Relaxed structures: CaMgCu

In CaMgCu, one Mg atom in 8 was replaced by Li, In or Sn. All runs used one cell of 24 atoms, in which the atoms and the lattice relaxed.

CaMgCu (P21/c), relaxed in PBEsol:
{"group": "P2_1/c", "cell": {"a": 6.491, "b": 5.658, "c": 7.832, "beta": 110.76}, "sites": [["Ca", "4e", 0.162, 0.6097, 0.8673], ["Cu", "4e", 0.1755, 0.1003, 0.024], ["Mg", "4e", 0.4183, 0.1122, 0.8025]]}

CaMgCu (P21/c), relaxed in HSE06:
{"group": "P2_1/c", "cell": {"a": 6.637, "b": 5.79, "c": 7.947, "beta": 110.43}, "sites": [["Ca", "4e", 0.1649, 0.6123, 0.8681], ["Cu", "4e", 0.1779, 0.1016, 0.0244], ["Mg", "4e", 0.4182, 0.1125, 0.8017]]}

CaMgCu (P21/c), relaxed in HISS:
{"group": "P2_1/c", "cell": {"a": 6.662, "b": 5.814, "c": 7.953, "beta": 110.34}, "sites": [["Ca", "4e", 0.1652, 0.6129, 0.8681], ["Cu", "4e", 0.1778, 0.1014, 0.0246], ["Mg", "4e", 0.4183, 0.113, 0.8019]]}

Li substituting for Mg in CaMgCu (P21/c), 1 in 8, relaxed in r2SCAN:
24
Lattice="3.6099 -0.0237 7.4376 -6.5129 5.708 -0.059 -6.4997 -5.6927 -0.0289" pbc="T T T"
Cu -11.94 0.587 0.101
Cu -5.453 0.577 0.157
Ca -7.966 -3.473 0.915
Ca -7.957 2.246 0.919
Mg -9.799 -0.621 1.389
Mg -3.287 -0.626 1.419
Mg -4.655 -3.471 2.22
Mg -4.67 2.226 2.216
Ca -6.511 -0.611 2.677
Ca 0.017 -0.604 2.749
Cu -2.509 -2.279 3.516
Cu -2.534 3.414 3.497
Cu -6.884 -3.399 3.827
Cu -6.88 2.292 3.843
Ca -9.421 0.612 4.63
Ca -2.898 0.606 4.658
Mg -4.742 -2.228 5.113
Mg -4.739 3.457 5.139
Mg -6.123 0.62 5.908
Li 0.408 0.596 5.993
Ca -1.446 -2.242 6.436
Ca -1.434 3.436 6.41
Cu -3.979 -0.588 7.189
Cu 2.572 -0.629 7.275

Li substituting for Mg in CaMgCu (P21/c), 1 in 8, relaxed in PBEsol:
24
Lattice="3.5974 -0.0142 7.3538 -6.4736 5.6536 -0.0593 -6.4628 -5.6412 -0.0426" pbc="T T T"
Cu -11.867 0.585 0.083
Cu -5.415 0.579 0.139
Ca -7.91 -3.448 0.898
Ca -7.899 2.219 0.905
Mg -9.74 -0.62 1.368
Mg -3.268 -0.62 1.394
Mg -4.626 -3.441 2.178
Mg -4.64 2.201 2.184
Ca -6.477 -0.615 2.634
Ca 0.008 -0.604 2.714
Cu -2.497 -2.246 3.469
Cu -2.513 3.391 3.463
Cu -6.838 -3.382 3.776
Cu -6.838 2.265 3.786
Ca -9.351 0.619 4.568
Ca -2.866 0.611 4.603
Mg -4.711 -2.206 5.059
Mg -4.709 3.444 5.083
Mg -6.076 0.624 5.825
Li 0.412 0.607 5.913
Ca -1.439 -2.207 6.348
Ca -1.428 3.419 6.335
Cu -3.945 -0.581 7.105
Cu 2.563 -0.616 7.194

Li substituting for Mg in CaMgCu (P21/c), 1 in 8, relaxed in HSE06:
24
Lattice="3.6827 -0.0155 7.5106 -6.6016 5.7892 -0.0736 -6.5893 -5.775 -0.0558" pbc="T T T"
Cu -12.088 0.607 0.065
Cu -5.502 0.599 0.136
Ca -8.083 -3.538 0.893
Ca -8.074 2.259 0.9
Mg -9.931 -0.633 1.38
Mg -3.33 -0.637 1.43
Mg -4.712 -3.521 2.211
Mg -4.726 2.256 2.21
Ca -6.581 -0.637 2.682
Ca 0.033 -0.63 2.775
Cu -2.55 -2.293 3.535
Cu -2.573 3.478 3.523
Cu -6.946 -3.462 3.842
Cu -6.946 2.313 3.854
Ca -9.546 0.645 4.634
Ca -2.936 0.637 4.685
Mg -4.79 -2.252 5.154
Mg -4.791 3.517 5.179
Mg -6.186 0.634 5.926
Li 0.434 0.619 6.032
Ca -1.435 -2.252 6.483
Ca -1.427 3.515 6.465
Cu -4.023 -0.6 7.239
Cu 2.609 -0.64 7.342

In substituting for Mg in CaMgCu (P21/c), 1 in 8, relaxed in r2SCAN:
24
Lattice="3.5941 -0.0029 7.4585 -6.4822 5.6923 -0.044 -6.4831 -5.6933 -0.039" pbc="T T T"
Cu -11.892 0.561 0.111
Cu -5.388 0.575 0.159
Ca -7.953 -3.472 0.895
Ca -7.915 2.229 0.941
Mg -9.758 -0.626 1.412
Mg -3.27 -0.614 1.45
Mg -4.652 -3.463 2.188
Mg -4.654 2.208 2.263
Ca -6.49 -0.625 2.694
Ca 0.006 -0.612 2.756
Cu -2.534 -2.289 3.509
Cu -2.513 3.409 3.511
Cu -6.855 -3.42 3.836
Cu -6.878 2.266 3.864
Ca -9.41 0.618 4.652
Ca -2.868 0.604 4.696
Mg -4.728 -2.232 5.158
Mg -4.721 3.486 5.152
Mg -6.093 0.628 5.941
In 0.39 0.625 5.928
Ca -1.412 -2.199 6.431
Ca -1.425 3.44 6.456
Cu -3.953 -0.571 7.233
Cu 2.513 -0.568 7.268

In substituting for Mg in CaMgCu (P21/c), 1 in 8, relaxed in PBEsol:
24
Lattice="3.5876 -0.0027 7.3751 -6.4457 5.6429 -0.0553 -6.4488 -5.6464 -0.0496" pbc="T T T"
Cu -11.827 0.561 0.083
Cu -5.359 0.574 0.138
Ca -7.899 -3.45 0.876
Ca -7.863 2.202 0.917
Mg -9.705 -0.628 1.382
Mg -3.252 -0.615 1.432
Mg -4.622 -3.441 2.155
Mg -4.621 2.183 2.216
Ca -6.459 -0.627 2.647
Ca 0.002 -0.615 2.719
Cu -2.513 -2.263 3.468
Cu -2.494 3.387 3.469
Cu -6.813 -3.4 3.774
Cu -6.831 2.237 3.799
Ca -9.342 0.618 4.584
Ca -2.834 0.606 4.638
Mg -4.697 -2.211 5.097
Mg -4.69 3.461 5.087
Mg -6.046 0.624 5.851
In 0.403 0.623 5.857
Ca -1.404 -2.178 6.348
Ca -1.415 3.418 6.371
Cu -3.917 -0.571 7.144
Cu 2.514 -0.568 7.192

In substituting for Mg in CaMgCu (P21/c), 1 in 8, relaxed in HSE06:
24
Lattice="3.6475 -0.0094 7.5355 -6.5665 5.7679 -0.0552 -6.5602 -5.7606 -0.0439" pbc="T T T"
Cu -12.021 0.591 0.099
Cu -5.437 0.598 0.153
Ca -8.061 -3.526 0.891
Ca -8.024 2.248 0.939
Mg -9.878 -0.626 1.429
Mg -3.309 -0.619 1.467
Mg -4.705 -3.503 2.196
Mg -4.71 2.238 2.269
Ca -6.557 -0.645 2.714
Ca 0.021 -0.633 2.789
Cu -2.578 -2.302 3.539
Cu -2.557 3.465 3.539
Cu -6.919 -3.476 3.867
Cu -6.945 2.282 3.892
Ca -9.536 0.642 4.685
Ca -2.908 0.625 4.737
Mg -4.781 -2.266 5.215
Mg -4.773 3.53 5.204
Mg -6.163 0.636 5.98
In 0.402 0.626 5.979
Ca -1.41 -2.213 6.493
Ca -1.423 3.492 6.518
Cu -4.016 -0.593 7.3
Cu 2.537 -0.594 7.343

Sn substituting for Mg in CaMgCu (P21/c), 1 in 8, relaxed in r2SCAN:
24
Lattice="3.6035 -0.0239 7.4385 -6.4885 5.7094 -0.0651 -6.4731 -5.6919 -0.0358" pbc="T T T"
Cu -11.892 0.574 0.095
Cu -5.363 0.59 0.159
Ca -7.962 -3.48 0.867
Ca -7.899 2.231 0.93
Mg -9.752 -0.618 1.398
Mg -3.264 -0.628 1.454
Mg -4.639 -3.465 2.164
Mg -4.656 2.211 2.265
Ca -6.494 -0.628 2.664
Ca 0.015 -0.618 2.756
Cu -2.525 -2.308 3.499
Cu -2.514 3.413 3.484
Cu -6.842 -3.41 3.808
Cu -6.881 2.265 3.843
Ca -9.418 0.625 4.626
Ca -2.842 0.599 4.681
Mg -4.725 -2.226 5.128
Mg -4.715 3.48 5.128
Mg -6.086 0.631 5.913
Sn 0.392 0.63 5.894
Ca -1.388 -2.199 6.408
Ca -1.425 3.441 6.436
Cu -3.934 -0.586 7.202
Cu 2.511 -0.6 7.249

Sn substituting for Mg in CaMgCu (P21/c), 1 in 8, relaxed in PBEsol:
24
Lattice="3.5861 -0.0211 7.3616 -6.4444 5.6595 -0.0686 -6.4334 -5.647 -0.0414" pbc="T T T"
Cu -11.814 0.572 0.079
Cu -5.33 0.586 0.142
Ca -7.9 -3.456 0.857
Ca -7.843 2.205 0.914
Mg -9.69 -0.62 1.378
Mg -3.245 -0.626 1.442
Mg -4.61 -3.444 2.143
Mg -4.62 2.186 2.221
Ca -6.458 -0.629 2.629
Ca 0.01 -0.62 2.722
Cu -2.505 -2.28 3.464
Cu -2.494 3.393 3.45
Cu -6.798 -3.392 3.76
Cu -6.83 2.235 3.79
Ca -9.344 0.623 4.573
Ca -2.812 0.601 4.631
Mg -4.691 -2.206 5.079
Mg -4.684 3.455 5.072
Mg -6.039 0.625 5.838
Sn 0.399 0.628 5.832
Ca -1.385 -2.18 6.335
Ca -1.418 3.419 6.361
Cu -3.901 -0.583 7.127
Cu 2.501 -0.595 7.18

Sn substituting for Mg in CaMgCu (P21/c), 1 in 8, relaxed in HSE06:
24
Lattice="3.6541 -0.0293 7.5066 -6.5692 5.7918 -0.0746 -6.5442 -5.7633 -0.0417" pbc="T T T"
Cu -12.012 0.608 0.083
Cu -5.409 0.616 0.151
Ca -8.063 -3.537 0.86
Ca -8.002 2.254 0.926
Mg -9.865 -0.617 1.414
Mg -3.302 -0.634 1.467
Mg -4.687 -3.508 2.169
Mg -4.711 2.246 2.269
Ca -6.559 -0.649 2.68
Ca 0.033 -0.637 2.791
Cu -2.565 -2.32 3.524
Cu -2.555 3.474 3.509
Cu -6.899 -3.469 3.835
Cu -6.944 2.285 3.868
Ca -2.878 0.624 4.718
Ca -9.54 0.655 4.653
Mg -4.773 -2.256 5.176
Mg -4.763 3.528 5.174
Mg -6.154 0.642 5.944
Sn 0.406 0.632 5.943
Ca -1.387 -2.212 6.462
Ca -1.421 3.5 6.49
Cu -3.995 -0.608 7.26
Cu 2.536 -0.628 7.316

Sn substituting for Mg in CaMgCu (P21/c), 1 in 8, relaxed in HISS:
24
Lattice="3.6632 -0.0268 7.5218 -6.5816 5.8113 -0.0747 -6.5566 -5.7828 -0.0457" pbc="T T T"
Cu -12.038 0.607 0.082
Cu -5.413 0.618 0.147
Ca -8.081 -3.55 0.858
Ca -8.017 2.262 0.925
Mg -9.883 -0.62 1.414
Mg -3.308 -0.634 1.463
Mg -4.694 -3.518 2.165
Mg -4.721 2.255 2.28
Ca -6.566 -0.655 2.684
Ca 0.034 -0.638 2.798
Cu -2.571 -2.327 3.525
Cu -2.552 3.483 3.515
Cu -6.904 -3.489 3.851
Cu -6.959 2.297 3.877
Ca -2.883 0.629 4.727
Ca -9.564 0.662 4.657
Mg -4.781 -2.263 5.184
Mg -4.769 3.544 5.181
Mg -6.166 0.649 5.956
Sn 0.406 0.634 5.96
Ca -1.384 -2.214 6.472
Ca -1.419 3.516 6.504
Cu -3.999 -0.609 7.273
Cu 2.534 -0.619 7.319
